Relaxed structures: Ga3PAs2

Films of Ga3PAs2 with (100) faces were cut to different thicknesses. Each has the bulk's composition, and bare surfaces. Indices refer to the conventional cell of the ordered crystal (I-4m2). On the cubic axes of the simpler crystal in which P and As aren't told apart, (100) is of the type {110}. The in-plane lattice was held at the bulk's, and all atoms relaxed.

Ga3PAs2 (I-4m2), relaxed in PBEsol+D3 (GPAW):
{"group": "I-4m2", "cell": {"a": 3.957, "c": 16.732}, "sites": [["As", "4f", 0, 0.5, 0.0852], ["Ga", "2a", 0, 0, 0], ["Ga", "4e", 0, 0, 0.3296], ["P", "2d", 0, 0.5, 0.75]]}

The (100) surface of Ga3PAs2 (I-4m2), 4.0 Å film, relaxed in PBEsol (VASP):
12
Lattice="16.7241 0 0 0 3.9525 0 0 0 14.9764" pbc="T T F"
As 15.478 0 5.74
As 9.142 0 6.021
Ga 14.31 1.976 6.511
Ga 11.325 0 7
P 3.994 0 7.299
Ga 8.466 1.976 7.256
Ga 0.104 0 7.721
P 12.356 1.976 7.677
Ga 2.963 1.976 7.976
Ga 5.948 0 8.466
As 0.78 1.976 8.956
As 7.116 1.976 9.237

The (100) surface of Ga3PAs2 (I-4m2), 4.0 Å film, relaxed in PBEsol+D3 (GPAW):
12
Lattice="16.7322 0 0 0 3.9566 0 0 0 14.9764" pbc="T T F"
As 15.358 0 5.849
As 9.278 0 6.062
Ga 14.254 1.978 6.731
P 4.001 0 6.925
Ga 8.497 1.978 7.249
Ga 11.358 0 7.269
Ga 0.131 0 7.727
Ga 2.992 1.978 7.708
P 12.367 1.978 8.052
Ga 5.888 0 8.245
As 0.912 1.978 8.914
As 6.992 1.978 9.128

The (100) surface of Ga3PAs2 (I-4m2), 5.9 Å film, relaxed in PBEsol (VASP):
18
Lattice="16.7241 0 0 0 3.9525 0 0 0 16.9529" pbc="T T F"
As 9.848 0 6.233
As 15.302 0 6.233
P 4.193 0 6.342
Ga 3.038 1.976 6.867
Ga 8.603 1.976 6.853
Ga 14.07 1.976 6.884
Ga 5.285 0 8.476
Ga 10.965 0 8.476
Ga 16.416 0 8.476
As 1.182 1.976 8.476
As 6.767 1.976 8.476
P 12.337 1.976 8.476
Ga 3.038 1.976 10.086
Ga 8.603 1.976 10.1
Ga 14.07 1.976 10.069
P 4.193 0 10.611
As 9.848 0 10.72
As 15.302 0 10.72

The (100) surface of Ga3PAs2 (I-4m2), 5.9 Å film, relaxed in PBEsol+D3 (GPAW):
18
Lattice="16.7322 0 0 0 3.9566 0 0 0 16.9529" pbc="T T F"
As 9.861 0 6.222
As 15.32 0 6.222
P 4.203 0 6.323
Ga 8.607 1.978 6.848
Ga 3.032 1.978 6.863
Ga 14.08 1.978 6.876
Ga 5.282 0 8.476
Ga 10.951 0 8.476
Ga 16.412 0 8.476
As 1.178 1.978 8.476
As 6.773 1.978 8.476
P 12.338 1.978 8.476
Ga 3.032 1.978 10.09
Ga 8.607 1.978 10.105
Ga 14.08 1.978 10.077
P 4.203 0 10.63
As 9.861 0 10.73
As 15.32 0 10.73

The (100) surface of Ga3PAs2 (I-4m2), 7.9 Å film, relaxed in PBEsol (VASP):
24
Lattice="16.7241 0 0 0 3.9525 0 0 0 18.9293" pbc="T T F"
As 15.218 0 6.208
P 4.224 0 6.287
As 9.896 0 6.265
Ga 3.115 1.976 6.899
Ga 8.696 1.976 6.977
Ga 14.082 1.976 7.027
Ga 5.401 0 8.335
Ga 16.533 0 8.295
Ga 11.057 0 8.447
As 1.254 1.976 8.442
As 6.84 1.976 8.523
P 12.391 1.976 8.622
P 4.029 0 10.307
As 15.202 0 10.406
As 9.616 0 10.488
Ga 2.695 1.976 10.483
Ga 8.171 1.976 10.635
Ga 13.763 1.976 10.594
Ga 5.72 0 11.902
Ga 0.334 0 11.952
Ga 11.477 0 12.03
P 12.586 1.976 12.642
As 1.534 1.976 12.664
As 6.856 1.976 12.721

The (100) surface of Ga3PAs2 (I-4m2), 7.9 Å film, relaxed in PBEsol+D3 (GPAW):
24
Lattice="16.7322 0 0 0 3.9566 0 0 0 18.9293" pbc="T T F"
P 4.23 0 6.248
As 9.917 0 6.247
As 15.223 0 6.189
Ga 3.112 1.978 6.891
Ga 8.712 1.978 6.972
Ga 14.089 1.978 7.023
Ga 5.406 0 8.313
Ga 16.529 0 8.284
Ga 11.049 0 8.443
As 1.249 1.978 8.442
As 6.849 1.978 8.522
P 12.395 1.978 8.637
P 4.029 0 10.292
As 15.215 0 10.407
As 9.615 0 10.487
Ga 2.683 1.978 10.486
Ga 8.163 1.978 10.645
Ga 13.772 1.978 10.616
Ga 5.722 0 11.906
Ga 0.346 0 11.957
Ga 11.478 0 12.038
As 1.551 1.978 12.683
As 6.857 1.978 12.741
P 12.596 1.978 12.681
